Relaxed structures: MoB

Biaxial strain was applied to MoB in the (100) plane. Positive strain is tensile. The atoms and the rest of the lattice relaxed, so that the only stress is the imposed one.

MoB (I41/amd), +1% biaxial strain in the (100) plane, relaxed in r2SCAN (VASP):
{"group": "Imma", "cell": {"a": 3.099, "b": 3.15, "c": 17.149}, "sites": [["B", "4e", 0, 0.25, 0.2801], ["B", "4e", 0, 0.25, 0.9699], ["Mo", "4e", 0, 0.25, 0.4282], ["Mo", "4e", 0, 0.25, 0.8217]]}

MoB (I41/amd), +1% biaxial strain in the (100) plane, relaxed in PBEsol (VASP):
{"group": "Imma", "cell": {"a": 3.084, "b": 3.136, "c": 17.06}, "sites": [["B", "4e", 0, 0.25, 0.2197], ["B", "4e", 0, 0.25, 0.5304], ["Mo", "4e", 0, 0.25, 0.0719], ["Mo", "4e", 0, 0.25, 0.6782]]}

MoB (I41/amd), +2% biaxial strain in the (100) plane, relaxed in r2SCAN (VASP):
{"group": "Imma", "cell": {"a": 3.08, "b": 3.181, "c": 17.319}, "sites": [["B", "4e", 0, 0.25, 0.2201], ["B", "4e", 0, 0.25, 0.53], ["Mo", "4e", 0, 0.25, 0.0717], ["Mo", "4e", 0, 0.25, 0.6785]]}

MoB (I41/amd), +2% biaxial strain in the (100) plane, relaxed in PBEsol (VASP):
{"group": "Imma", "cell": {"a": 3.065, "b": 3.167, "c": 17.228}, "sites": [["B", "4e", 0, 0.25, 0.2802], ["B", "4e", 0, 0.25, 0.9698], ["Mo", "4e", 0, 0.25, 0.4281], ["Mo", "4e", 0, 0.25, 0.8216]]}

MoB (I41/amd), +3% biaxial strain in the (100) plane, relaxed in r2SCAN (VASP):
{"group": "Imma", "cell": {"a": 3.063, "b": 3.212, "c": 17.488}, "sites": [["B", "4e", 0, 0.25, 0.2798], ["B", "4e", 0, 0.25, 0.9702], ["Mo", "4e", 0, 0.25, 0.4284], ["Mo", "4e", 0, 0.25, 0.8213]]}

MoB (I41/amd), +3% biaxial strain in the (100) plane, relaxed in PBEsol (VASP):
{"group": "Imma", "cell": {"a": 3.046, "b": 3.198, "c": 17.397}, "sites": [["B", "4e", 0, 0.25, 0.2801], ["B", "4e", 0, 0.25, 0.9699], ["Mo", "4e", 0, 0.25, 0.4283], ["Mo", "4e", 0, 0.25, 0.8214]]}

MoB (I41/amd), +3% biaxial strain in the (100) plane, other dimensions held, relaxed in r2SCAN (VASP):
{"group": "Imma", "cell": {"a": 3.119, "b": 3.212, "c": 17.488}, "sites": [["B", "4e", 0, 0.25, 0.2798], ["B", "4e", 0, 0.25, 0.9702], ["Mo", "4e", 0, 0.25, 0.4286], ["Mo", "4e", 0, 0.25, 0.8213]]}

MoB (I41/amd), +3% biaxial strain in the (100) plane, other dimensions held, relaxed in PBEsol (VASP):
{"group": "Imma", "cell": {"a": 3.105, "b": 3.198, "c": 17.397}, "sites": [["B", "4e", 0, 0.25, 0.28], ["B", "4e", 0, 0.25, 0.9699], ["Mo", "4e", 0, 0.25, 0.4285], ["Mo", "4e", 0, 0.25, 0.8213]]}
